Relaxed structures: Cu2InGaO4

One point defect at a time was put into Cu2InGaO4: Ga vacancy; Cu vacancy; In vacancy. The perfect cell has 32 atoms. Its lattice was held, and the atoms relaxed.

A neutral Ga vacancy in Cu2InGaO4 (C2/m), 32-atom cell, spin-polarized, relaxed in r2SCAN:
{"group": "P-1", "cell": {"a": 7.465, "b": 7.526, "c": 8.306, "alpha": 75.75, "beta": 66.59, "gamma": 67.29}, "sites": [["Cu", "2i", 0.059, 0.9439, 0.7759], ["Cu", "2i", 0.175, 0.8324, 0.4482], ["Cu", "2i", 0.3462, 0.6557, 0.0677], ["Cu", "2i", 0.4431, 0.5697, 0.6876], ["Ga", "1f", 0.5, 0, 0.5], ["Ga", "2i", 0.2532, 0.2455, 0.2543], ["In", "2i", 0.1196, 0.3837, 0.6331], ["In", "2i", 0.3628, 0.1318, 0.8833], ["O", "2i", 0.0056, 0.6857, 0.5331], ["O", "2i", 0.1264, 0.1758, 0.1301], ["O", "2i", 0.1774, 0.5186, 0.1795], ["O", "2i", 0.2406, 0.0735, 0.7111], ["O", "2i", 0.2925, 0.4143, 0.7616], ["O", "2i", 0.3586, 0.9648, 0.3575], ["O", "2i", 0.4002, 0.2725, 0.402], ["O", "2i", 0.4905, 0.8232, 0.9569]]}

A neutral Ga vacancy in Cu2InGaO4 (C2/m), 32-atom cell, spin-polarized, relaxed in PBEsol:
{"group": "P-1", "cell": {"a": 7.455, "b": 7.517, "c": 8.312, "alpha": 75.7, "beta": 66.58, "gamma": 67.44}, "sites": [["Cu", "2i", 0.0585, 0.9442, 0.7767], ["Cu", "2i", 0.1743, 0.8331, 0.4485], ["Cu", "2i", 0.3435, 0.6579, 0.0683], ["Cu", "2i", 0.4411, 0.5697, 0.6869], ["Ga", "1f", 0.5, 0, 0.5], ["Ga", "2i", 0.2535, 0.2455, 0.2545], ["In", "2i", 0.12, 0.3839, 0.6322], ["In", "2i", 0.3634, 0.1315, 0.8829], ["O", "2i", 0.005, 0.686, 0.5333], ["O", "2i", 0.1253, 0.1774, 0.1294], ["O", "2i", 0.1764, 0.5191, 0.1785], ["O", "2i", 0.2405, 0.0735, 0.7108], ["O", "2i", 0.2884, 0.4161, 0.7648], ["O", "2i", 0.3588, 0.9653, 0.3567], ["O", "2i", 0.4012, 0.2739, 0.4019], ["O", "2i", 0.4902, 0.823, 0.9571]]}

A neutral Cu vacancy in Cu2InGaO4 (C2/m), 32-atom cell, spin-polarized, relaxed in r2SCAN:
31
Lattice="-5.8075 -4.6907 -0.0621 -4.9402 1.5636 -5.458 0.8673 -6.2542 -5.3959" pbc="T T T"
O -8.992 -9.419 -9.962
Cu -7.197 -6.228 -9.649
O -5.39 -6.278 -9.328
In -4.492 -4.7 -8.174
O -9.423 -4.7 -7.026
O -3.626 -3.141 -6.981
O -3.628 -6.242 -6.939
Cu -7.637 -4.751 -6.657
Cu -7.647 -7.775 -6.649
Cu -1.834 -6.238 -6.573
O -5.842 -7.759 -6.395
O -5.825 -4.692 -6.441
O -5.795 -1.575 -6.415
Ga -4.886 -9.39 -5.475
Ga -4.988 -3.081 -5.494
Ga -4.999 -0.061 -5.49
Ga -4.937 -6.236 -5.447
O -4.064 -7.801 -4.464
O -4.045 -4.673 -4.523
O -4.039 -1.557 -4.465
Cu -2.222 -4.71 -4.34
Cu -8.049 -3.195 -4.317
Cu -2.227 -1.498 -4.27
O -6.235 -6.206 -3.953
O -6.252 -3.136 -3.977
O -0.423 -4.705 -3.941
In -5.305 -4.661 -2.736
In 0.357 -3.123 -2.686
In -5.35 -1.587 -2.73
O -4.555 -3.115 -1.548
O -0.899 -0.045 -0.957

A neutral Cu vacancy in Cu2InGaO4 (C2/m), 32-atom cell, spin-polarized, relaxed in PBEsol:
31
Lattice="-5.7931 -4.6926 -0.0576 -4.9237 1.5642 -5.4599 0.8694 -6.2568 -5.4023" pbc="T T T"
O -8.958 -9.431 -9.966
Cu -7.176 -6.205 -9.637
O -5.377 -6.28 -9.33
In -4.47 -4.703 -8.179
O -9.391 -4.705 -7.025
O -3.608 -3.142 -6.984
O -3.607 -6.246 -6.943
Cu -7.614 -4.775 -6.653
Cu -7.624 -7.776 -6.638
Cu -1.823 -6.223 -6.572
O -5.825 -7.765 -6.395
O -5.808 -4.698 -6.446
O -5.79 -1.576 -6.422
Ga -4.864 -9.394 -5.48
Ga -4.974 -3.081 -5.499
Ga -4.987 -0.063 -5.493
Ga -4.92 -6.238 -5.447
O -4.048 -7.8 -4.46
O -4.025 -4.672 -4.526
O -4.026 -1.557 -4.466
Cu -2.207 -4.722 -4.367
Cu -8.027 -3.228 -4.307
Cu -2.217 -1.483 -4.295
O -6.224 -6.204 -3.952
O -6.238 -3.141 -3.976
O -0.42 -4.708 -3.949
In -5.283 -4.661 -2.733
In 0.352 -3.124 -2.689
In -5.338 -1.589 -2.728
O -4.527 -3.114 -1.547
O -0.896 -0.04 -0.958

A neutral In vacancy in Cu2InGaO4 (C2/m), 32-atom cell, spin-polarized, relaxed in r2SCAN:
{"group": "P-1", "cell": {"a": 7.465, "b": 7.526, "c": 8.306, "alpha": 75.75, "beta": 66.59, "gamma": 67.29}, "sites": [["Cu", "2i", 0.0321, 0.9711, 0.3344], ["Cu", "2i", 0.2045, 0.7973, 0.9188], ["Cu", "2i", 0.2899, 0.7135, 0.595], ["Cu", "2i", 0.4739, 0.5301, 0.1594], ["Ga", "2i", 0.1303, 0.3765, 0.1293], ["Ga", "2i", 0.373, 0.131, 0.3726], ["In", "1d", 0.5, 0, 0], ["In", "2i", 0.2344, 0.2663, 0.7344], ["O", "2i", 0.0296, 0.6561, 0.0264], ["O", "2i", 0.1241, 0.5693, 0.6806], ["O", "2i", 0.1319, 0.1737, 0.577], ["O", "2i", 0.2288, 0.0887, 0.226], ["O", "2i", 0.3022, 0.3914, 0.249], ["O", "2i", 0.3633, 0.957, 0.8327], ["O", "2i", 0.3756, 0.3034, 0.9101], ["O", "2i", 0.4803, 0.8375, 0.4817]]}

A neutral In vacancy in Cu2InGaO4 (C2/m), 32-atom cell, spin-polarized, relaxed in PBEsol:
{"group": "P-1", "cell": {"a": 7.455, "b": 7.517, "c": 8.312, "alpha": 75.7, "beta": 66.58, "gamma": 67.44}, "sites": [["Cu", "2i", 0.0313, 0.9712, 0.333], ["Cu", "2i", 0.2045, 0.7973, 0.917], ["Cu", "2i", 0.2911, 0.7121, 0.5975], ["Cu", "2i", 0.4747, 0.5289, 0.1583], ["Ga", "2i", 0.1299, 0.3759, 0.1279], ["Ga", "2i", 0.3732, 0.13, 0.3722], ["In", "1d", 0.5, 0, 0], ["In", "2i", 0.2351, 0.2659, 0.7347], ["O", "2i", 0.0286, 0.6566, 0.025], ["O", "2i", 0.1241, 0.5691, 0.6792], ["O", "2i", 0.1305, 0.1759, 0.5767], ["O", "2i", 0.228, 0.0886, 0.226], ["O", "2i", 0.3016, 0.3916, 0.2486], ["O", "2i", 0.3632, 0.9572, 0.8324], ["O", "2i", 0.3763, 0.3036, 0.9094], ["O", "2i", 0.4795, 0.8378, 0.4823]]}
